Relaxed structures: HfTi2MoN4

In HfTi2MoN4 at 4.5 GPa, every Mo atom was replaced by Zr or W. Each began in the structure of HfTi2MoN4, and the atoms and the lattice relaxed at 4.5 GPa within its symmetry.

HfTi2ZrN4 (P3m1), at 4.5 GPa, relaxed in PBE (VASP):
{"group": "P3m1", "cell": {"a": 3.049, "c": 10.554}, "sites": [["Hf", "1b", "1/3", "2/3", 0.6182], ["N", "1c", "2/3", "1/3", 0.0125], ["N", "1c", "2/3", "1/3", 0.2508], ["N", "1c", "2/3", "1/3", 0.4897], ["N", "1c", "2/3", "1/3", 0.7472], ["Ti", "1a", 0, 0, 0.3688], ["Ti", "1b", "1/3", "2/3", 0.1319], ["Zr", "1a", 0, 0, 0.8809]]}

HfTi2WN4 (P3m1), at 4.5 GPa, relaxed in PBE (VASP):
{"group": "P3m1", "cell": {"a": 2.948, "c": 10.782}, "sites": [["Hf", "1b", "1/3", "2/3", 0.6142], ["N", "1c", "2/3", "1/3", 0.0016], ["N", "1c", "2/3", "1/3", 0.2491], ["N", "1c", "2/3", "1/3", 0.4878], ["N", "1c", "2/3", "1/3", 0.76], ["Ti", "1a", 0, 0, 0.3687], ["Ti", "1b", "1/3", "2/3", 0.1375], ["W", "1a", 0, 0, 0.8811]]}
